Relaxed structures: ScAgSn

In ScAgSn, one Sn atom in 12 was replaced by Cd, In or Sb. All runs used one cell of 36 atoms, in which the atoms and the lattice relaxed.

ScAgSn (P63mc), relaxed in r2SCAN:
{"group": "P6_3mc", "cell": {"a": 4.585, "c": 7.084}, "sites": [["Ag", "2b", "1/3", "2/3", 0.32], ["Sc", "2a", 0, 0, 0.4978], ["Sn", "2b", "1/3", "2/3", 0.7193]]}

ScAgSn (P63mc), relaxed in PBEsol:
{"group": "P6_3mc", "cell": {"a": 4.556, "c": 6.941}, "sites": [["Ag", "2b", "1/3", "2/3", 0.316], ["Sc", "2a", 0, 0, 0.4994], ["Sn", "2b", "1/3", "2/3", 0.7217]]}

ScAgSn (P63mc), relaxed in r2SCAN+SOC:
{"group": "P6_3mc", "cell": {"a": 4.583, "c": 7.084}, "sites": [["Ag", "2b", "1/3", "2/3", 0.3201], ["Sc", "2a", 0, 0, 0.4978], ["Sn", "2b", "1/3", "2/3", 0.7192]]}

ScAgSn (P63mc), relaxed in HSE06:
{"group": "P6_3mc", "cell": {"a": 4.594, "c": 7.061}, "sites": [["Ag", "2b", "1/3", "2/3", 0.3175], ["Sc", "2a", 0, 0, 0.4997], ["Sn", "2b", "1/3", "2/3", 0.7199]]}

ScAgSn (P63mc), relaxed in HISS:
{"group": "P6_3mc", "cell": {"a": 4.583, "c": 7.068}, "sites": [["Ag", "2b", "1/3", "2/3", 0.318], ["Sc", "2a", 0, 0, 0.4998], ["Sn", "2b", "1/3", "2/3", 0.7193]]}

Cd substituting for Sn in ScAgSn (P63mc), 1 in 12, relaxed in r2SCAN:
{"group": "P31m", "cell": {"a": 7.937, "c": 14.172}, "sites": [["Ag", "1a", 0, 0, 0.41], ["Ag", "1a", 0, 0, 0.9089], ["Ag", "2b", "1/3", "2/3", 0.4108], ["Ag", "2b", "1/3", "2/3", 0.9096], ["Ag", "3c", 0, 0.667, 0.1604], ["Ag", "3c", 0, 0.6677, 0.6567], ["Cd", "1a", 0, 0, 0.6107], ["Sc", "3c", 0, 0.3286, 0.5021], ["Sc", "3c", 0, 0.3321, 0.7474], ["Sc", "3c", 0, 0.3329, 0.9992], ["Sc", "3c", 0, 0.334, 0.2504], ["Sn", "1a", 0, 0, 0.1091], ["Sn", "2b", "1/3", "2/3", 0.1094], ["Sn", "2b", "1/3", "2/3", 0.6103], ["Sn", "3c", 0, 0.6664, 0.8576], ["Sn", "3c", 0, 0.6671, 0.3606]]}

Cd substituting for Sn in ScAgSn (P63mc), 1 in 12, relaxed in PBEsol:
{"group": "P31m", "cell": {"a": 7.895, "c": 13.85}, "sites": [["Ag", "1a", 0, 0, 0.0932], ["Ag", "1a", 0, 0, 0.5932], ["Ag", "2b", "1/3", "2/3", 0.0925], ["Ag", "2b", "1/3", "2/3", 0.5917], ["Ag", "3c", 0, 0.3328, 0.3457], ["Ag", "3c", 0, 0.3328, 0.8415], ["Cd", "1a", 0, 0, 0.3878], ["Sc", "3c", 0, 0.6659, 0.7491], ["Sc", "3c", 0, 0.667, 0.9999], ["Sc", "3c", 0, 0.668, 0.2516], ["Sc", "3c", 0, 0.6699, 0.4974], ["Sn", "1a", 0, 0, 0.8894], ["Sn", "2b", "1/3", "2/3", 0.3882], ["Sn", "2b", "1/3", "2/3", 0.8889], ["Sn", "3c", 0, 0.333, 0.6374], ["Sn", "3c", 0, 0.3336, 0.1411]]}

Cd substituting for Sn in ScAgSn (P63mc), 1 in 12, relaxed in r2SCAN+SOC:
{"group": "P31m", "cell": {"a": 7.934, "c": 14.168}, "sites": [["Ag", "1a", 0, 0, 0.41], ["Ag", "1a", 0, 0, 0.909], ["Ag", "2b", "1/3", "2/3", 0.4108], ["Ag", "2b", "1/3", "2/3", 0.9096], ["Ag", "3c", 0, 0.667, 0.1604], ["Ag", "3c", 0, 0.6676, 0.6568], ["Cd", "1a", 0, 0, 0.6108], ["Sc", "3c", 0, 0.3287, 0.5022], ["Sc", "3c", 0, 0.3321, 0.7473], ["Sc", "3c", 0, 0.3329, 0.9992], ["Sc", "3c", 0, 0.334, 0.2504], ["Sn", "1a", 0, 0, 0.1091], ["Sn", "2b", "1/3", "2/3", 0.1094], ["Sn", "2b", "1/3", "2/3", 0.6103], ["Sn", "3c", 0, 0.6664, 0.8577], ["Sn", "3c", 0, 0.6671, 0.3606]]}

Cd substituting for Sn in ScAgSn (P63mc), 1 in 12, relaxed in HSE06:
{"group": "P31m", "cell": {"a": 7.955, "c": 14.132}, "sites": [["Ag", "1a", 0, 0, 0.0923], ["Ag", "1a", 0, 0, 0.5916], ["Ag", "2b", "1/3", "2/3", 0.0916], ["Ag", "2b", "1/3", "2/3", 0.5904], ["Ag", "3c", 0, 0.333, 0.8409], ["Ag", "3c", 0, 0.3331, 0.3444], ["Cd", "1a", 0, 0, 0.3885], ["Sc", "3c", 0, 0.666, 0.7486], ["Sc", "3c", 0, 0.6673, 0.9999], ["Sc", "3c", 0, 0.6677, 0.2519], ["Sc", "3c", 0, 0.6711, 0.497], ["Sn", "1a", 0, 0, 0.8906], ["Sn", "2b", "1/3", "2/3", 0.3893], ["Sn", "2b", "1/3", "2/3", 0.8903], ["Sn", "3c", 0, 0.3328, 0.6391], ["Sn", "3c", 0, 0.3336, 0.142]]}

Cd substituting for Sn in ScAgSn (P63mc), 1 in 12, relaxed in HISS:
{"group": "P31m", "cell": {"a": 7.939, "c": 14.139}, "sites": [["Ag", "1a", 0, 0, 0.4084], ["Ag", "1a", 0, 0, 0.9079], ["Ag", "2b", "1/3", "2/3", 0.4098], ["Ag", "2b", "1/3", "2/3", 0.9085], ["Ag", "3c", 0, 0.6668, 0.6558], ["Ag", "3c", 0, 0.6669, 0.1592], ["Cd", "1a", 0, 0, 0.6115], ["Sc", "3c", 0, 0.3288, 0.5033], ["Sc", "3c", 0, 0.3325, 0.7479], ["Sc", "3c", 0, 0.3326, 0], ["Sc", "3c", 0, 0.3339, 0.2515], ["Sn", "1a", 0, 0, 0.1091], ["Sn", "2b", "1/3", "2/3", 0.1094], ["Sn", "2b", "1/3", "2/3", 0.6106], ["Sn", "3c", 0, 0.6664, 0.8579], ["Sn", "3c", 0, 0.6672, 0.3607]]}

In substituting for Sn in ScAgSn (P63mc), 1 in 12, relaxed in r2SCAN:
{"group": "P31m", "cell": {"a": 7.935, "c": 14.201}, "sites": [["Ag", "1a", 0, 0, 0.4115], ["Ag", "1a", 0, 0, 0.9095], ["Ag", "2b", "1/3", "2/3", 0.4106], ["Ag", "2b", "1/3", "2/3", 0.9102], ["Ag", "3c", 0, 0.6669, 0.1603], ["Ag", "3c", 0, 0.6674, 0.6587], ["In", "1a", 0, 0, 0.6103], ["Sc", "3c", 0, 0.3309, 0.5006], ["Sc", "3c", 0, 0.3329, 0.7478], ["Sc", "3c", 0, 0.3331, 0.999], ["Sc", "3c", 0, 0.3336, 0.2497], ["Sn", "1a", 0, 0, 0.109], ["Sn", "2b", "1/3", "2/3", 0.1093], ["Sn", "2b", "1/3", "2/3", 0.6098], ["Sn", "3c", 0, 0.6664, 0.8584], ["Sn", "3c", 0, 0.6672, 0.3597]]}

In substituting for Sn in ScAgSn (P63mc), 1 in 12, relaxed in PBEsol:
{"group": "P31m", "cell": {"a": 7.888, "c": 13.902}, "sites": [["Ag", "1a", 0, 0, 0.0925], ["Ag", "1a", 0, 0, 0.5909], ["Ag", "2b", "1/3", "2/3", 0.0919], ["Ag", "2b", "1/3", "2/3", 0.5916], ["Ag", "3c", 0, 0.3329, 0.3433], ["Ag", "3c", 0, 0.3331, 0.8417], ["In", "1a", 0, 0, 0.3886], ["Sc", "3c", 0, 0.6663, 0.7498], ["Sc", "3c", 0, 0.6669, 0.0001], ["Sc", "3c", 0, 0.6671, 0.251], ["Sc", "3c", 0, 0.6687, 0.499], ["Sn", "1a", 0, 0, 0.8896], ["Sn", "2b", "1/3", "2/3", 0.389], ["Sn", "2b", "1/3", "2/3", 0.8893], ["Sn", "3c", 0, 0.3328, 0.6389], ["Sn", "3c", 0, 0.3336, 0.1403]]}

In substituting for Sn in ScAgSn (P63mc), 1 in 12, relaxed in r2SCAN+SOC:
{"group": "P31m", "cell": {"a": 7.931, "c": 14.198}, "sites": [["Ag", "1a", 0, 0, 0.0904], ["Ag", "1a", 0, 0, 0.5885], ["Ag", "2b", "1/3", "2/3", 0.0898], ["Ag", "2b", "1/3", "2/3", 0.5894], ["Ag", "3c", 0, 0.3326, 0.3413], ["Ag", "3c", 0, 0.3331, 0.8397], ["In", "1a", 0, 0, 0.3898], ["Sc", "3c", 0, 0.6664, 0.7503], ["Sc", "3c", 0, 0.6669, 0.001], ["Sc", "3c", 0, 0.6671, 0.2522], ["Sc", "3c", 0, 0.6692, 0.4994], ["Sn", "1a", 0, 0, 0.891], ["Sn", "2b", "1/3", "2/3", 0.3903], ["Sn", "2b", "1/3", "2/3", 0.8907], ["Sn", "3c", 0, 0.3328, 0.6403], ["Sn", "3c", 0, 0.3336, 0.1416]]}

In substituting for Sn in ScAgSn (P63mc), 1 in 12, relaxed in HSE06:
{"group": "P31m", "cell": {"a": 7.951, "c": 14.158}, "sites": [["Ag", "1a", 0, 0, 0.4101], ["Ag", "1a", 0, 0, 0.9082], ["Ag", "2b", "1/3", "2/3", 0.4094], ["Ag", "2b", "1/3", "2/3", 0.9088], ["Ag", "3c", 0, 0.6668, 0.159], ["Ag", "3c", 0, 0.667, 0.6575], ["In", "1a", 0, 0, 0.6108], ["Sc", "3c", 0, 0.3308, 0.5017], ["Sc", "3c", 0, 0.333, 0.7486], ["Sc", "3c", 0, 0.3331, 0.9998], ["Sc", "3c", 0, 0.3336, 0.2507], ["Sn", "1a", 0, 0, 0.1093], ["Sn", "2b", "1/3", "2/3", 0.1096], ["Sn", "2b", "1/3", "2/3", 0.6102], ["Sn", "3c", 0, 0.6664, 0.8588], ["Sn", "3c", 0, 0.6672, 0.36]]}

In substituting for Sn in ScAgSn (P63mc), 1 in 12, relaxed in HISS:
{"group": "P31m", "cell": {"a": 7.934, "c": 14.167}, "sites": [["Ag", "1a", 0, 0, 0.4102], ["Ag", "1a", 0, 0, 0.9084], ["Ag", "2b", "1/3", "2/3", 0.4096], ["Ag", "2b", "1/3", "2/3", 0.909], ["Ag", "3c", 0, 0.6668, 0.1591], ["Ag", "3c", 0, 0.667, 0.6576], ["In", "1a", 0, 0, 0.6107], ["Sc", "3c", 0, 0.3307, 0.5019], ["Sc", "3c", 0, 0.333, 0.7484], ["Sc", "3c", 0, 0.333, 0.9997], ["Sc", "3c", 0, 0.3336, 0.2509], ["Sn", "1a", 0, 0, 0.1091], ["Sn", "2b", "1/3", "2/3", 0.1093], ["Sn", "2b", "1/3", "2/3", 0.61], ["Sn", "3c", 0, 0.6663, 0.8587], ["Sn", "3c", 0, 0.6672, 0.3597]]}

Sb substituting for Sn in ScAgSn (P63mc), 1 in 12, relaxed in r2SCAN:
{"group": "P31m", "cell": {"a": 7.962, "c": 14.094}, "sites": [["Ag", "1a", 0, 0, 0.406], ["Ag", "1a", 0, 0, 0.9097], ["Ag", "2b", "1/3", "2/3", 0.4087], ["Ag", "2b", "1/3", "2/3", 0.9095], ["Ag", "3c", 0, 0.6623, 0.6606], ["Ag", "3c", 0, 0.6666, 0.1598], ["Sb", "1a", 0, 0, 0.6111], ["Sc", "3c", 0, 0.3322, 0.7499], ["Sc", "3c", 0, 0.3333, 0.2485], ["Sc", "3c", 0, 0.3335, 0.999], ["Sc", "3c", 0, 0.3348, 0.4972], ["Sn", "1a", 0, 0, 0.1106], ["Sn", "2b", "1/3", "2/3", 0.1103], ["Sn", "2b", "1/3", "2/3", 0.6093], ["Sn", "3c", 0, 0.6659, 0.3605], ["Sn", "3c", 0, 0.6667, 0.8611]]}

Sb substituting for Sn in ScAgSn (P63mc), 1 in 12, relaxed in PBEsol:
{"group": "P31m", "cell": {"a": 7.91, "c": 13.808}, "sites": [["Ag", "1a", 0, 0, 0.4044], ["Ag", "1a", 0, 0, 0.9077], ["Ag", "2b", "1/3", "2/3", 0.4066], ["Ag", "2b", "1/3", "2/3", 0.9073], ["Ag", "3c", 0, 0.6635, 0.6583], ["Ag", "3c", 0, 0.6666, 0.1576], ["Sb", "1a", 0, 0, 0.6121], ["Sc", "3c", 0, 0.3325, 0.7507], ["Sc", "3c", 0, 0.3333, 0.2495], ["Sc", "3c", 0, 0.3335, 0.9999], ["Sc", "3c", 0, 0.3345, 0.4984], ["Sn", "1a", 0, 0, 0.1118], ["Sn", "2b", "1/3", "2/3", 0.1115], ["Sn", "2b", "1/3", "2/3", 0.6106], ["Sn", "3c", 0, 0.666, 0.3616], ["Sn", "3c", 0, 0.6667, 0.8623]]}

Sb substituting for Sn in ScAgSn (P63mc), 1 in 12, relaxed in r2SCAN+SOC:
{"group": "P31m", "cell": {"a": 7.957, "c": 14.098}, "sites": [["Ag", "1a", 0, 0, 0.4059], ["Ag", "1a", 0, 0, 0.9098], ["Ag", "2b", "1/3", "2/3", 0.4087], ["Ag", "2b", "1/3", "2/3", 0.9096], ["Ag", "3c", 0, 0.6625, 0.6607], ["Ag", "3c", 0, 0.6665, 0.1598], ["Sb", "1a", 0, 0, 0.6108], ["Sc", "3c", 0, 0.3324, 0.7499], ["Sc", "3c", 0, 0.3333, 0.2485], ["Sc", "3c", 0, 0.3335, 0.999], ["Sc", "3c", 0, 0.3348, 0.4972], ["Sn", "1a", 0, 0, 0.1105], ["Sn", "2b", "1/3", "2/3", 0.1103], ["Sn", "2b", "1/3", "2/3", 0.6093], ["Sn", "3c", 0, 0.6659, 0.3604], ["Sn", "3c", 0, 0.6667, 0.861]]}

Sb substituting for Sn in ScAgSn (P63mc), 1 in 12, relaxed in HSE06:
{"group": "P31m", "cell": {"a": 7.978, "c": 14.034}, "sites": [["Ag", "1a", 0, 0, 0.0916], ["Ag", "1a", 0, 0, 0.5952], ["Ag", "2b", "1/3", "2/3", 0.0919], ["Ag", "2b", "1/3", "2/3", 0.5929], ["Ag", "3c", 0, 0.3335, 0.8416], ["Ag", "3c", 0, 0.3373, 0.3411], ["Sb", "1a", 0, 0, 0.3883], ["Sc", "3c", 0, 0.6651, 0.5016], ["Sc", "3c", 0, 0.6665, 0], ["Sc", "3c", 0, 0.6667, 0.7504], ["Sc", "3c", 0, 0.668, 0.2492], ["Sn", "1a", 0, 0, 0.8889], ["Sn", "2b", "1/3", "2/3", 0.3904], ["Sn", "2b", "1/3", "2/3", 0.8893], ["Sn", "3c", 0, 0.3333, 0.1386], ["Sn", "3c", 0, 0.334, 0.6389]]}

Sb substituting for Sn in ScAgSn (P63mc), 1 in 12, relaxed in HISS:
{"group": "P31m", "cell": {"a": 7.961, "c": 14.047}, "sites": [["Ag", "1a", 0, 0, 0.405], ["Ag", "1a", 0, 0, 0.9086], ["Ag", "2b", "1/3", "2/3", 0.4073], ["Ag", "2b", "1/3", "2/3", 0.9083], ["Ag", "3c", 0, 0.6628, 0.6592], ["Ag", "3c", 0, 0.6666, 0.1587], ["Sb", "1a", 0, 0, 0.6112], ["Sc", "3c", 0, 0.3322, 0.751], ["Sc", "3c", 0, 0.3333, 0.2496], ["Sc", "3c", 0, 0.3335, 0], ["Sc", "3c", 0, 0.3353, 0.4983], ["Sn", "1a", 0, 0, 0.1108], ["Sn", "2b", "1/3", "2/3", 0.1105], ["Sn", "2b", "1/3", "2/3", 0.6094], ["Sn", "3c", 0, 0.666, 0.3608], ["Sn", "3c", 0, 0.6668, 0.8611]]}
